Trigonal Sn2Ge3Pb7 from first principles

Sn2Ge3Pb7 was derived from Sn2Ge3Si7 (P3m1; itself made from Si by substitution) by replacing Si by Pb.

How was it computed?
We optimised the atoms and lattice with plane-wave r2SCAN in VASP, keeping the symmetry. We then ran AM05 (VASP) on the result. For comparison we relaxed it with PBEsol (GPAW).

Computing times, on virtual CPUs of a shared Intel Xeon server
Method | k-points | One run
r2SCAN (VASP) | 8×8×1 | not given
r2SCAN (GPAW) | 8×8×1 | 15 min on 8 CPUs
PBEsol (GPAW) | 8×8×1 | 1.9 min on 6 CPUs
AM05 (VASP) | 8×8×1 | not given
rSCAN (VASP) | 8×8×1 | not given
One run is the wall time to compute the 12-atom cell from scratch, at fixed geometry with those k-points, plus any analysis of its bands, orbitals and charges, which differs between methods.

A machine-learned potential finds that this structure, once disturbed, distorts and gains at least 105 meV per atom. The density of states is a broadened average over interpolated bands, and can be 20% or more from the value at the Fermi level itself.

What does the calculation predict?
Method | Formation energy (eV/atom) | Volume per atom (Å³) | Density of states within 0.4 eV of E_F (states/eV per atom)
r2SCAN | 0.222 | 35.52 | 0.29
PBEsol | 0.275 | 34.69 | 0.34
AM05 | n/a | n/a | 0.34

It has no band gap in r2SCAN. The machine-learned potential SevenNet-0 has no result, as its cell changes shape by over a third as it relaxes.

What is known of its stability?
In r2SCAN it is unstable against its elements.

Where are the atoms?
The crystal is trigonal (P3m1). Its primitive cell in fractional coordinates:
a, b, c = 4.588, 4.588, 23.385 Å; α, β, γ = 90°, 90°, 120°
Pb 0 0 0.8342
Pb 0 0 0.7052
Pb 0.6667 0.3333 0.65
Pb 0.6667 0.3333 0.5213
Pb 0 0 0.3492
Pb 0.6667 0.3333 0.2947
Pb 0 0 0.0166
Ge 0.6667 0.3333 0.9784
Ge 0.6667 0.3333 0.8721
Ge 0 0 0.1354
Sn 0 0 0.4738
Sn 0.6667 0.3333 0.1689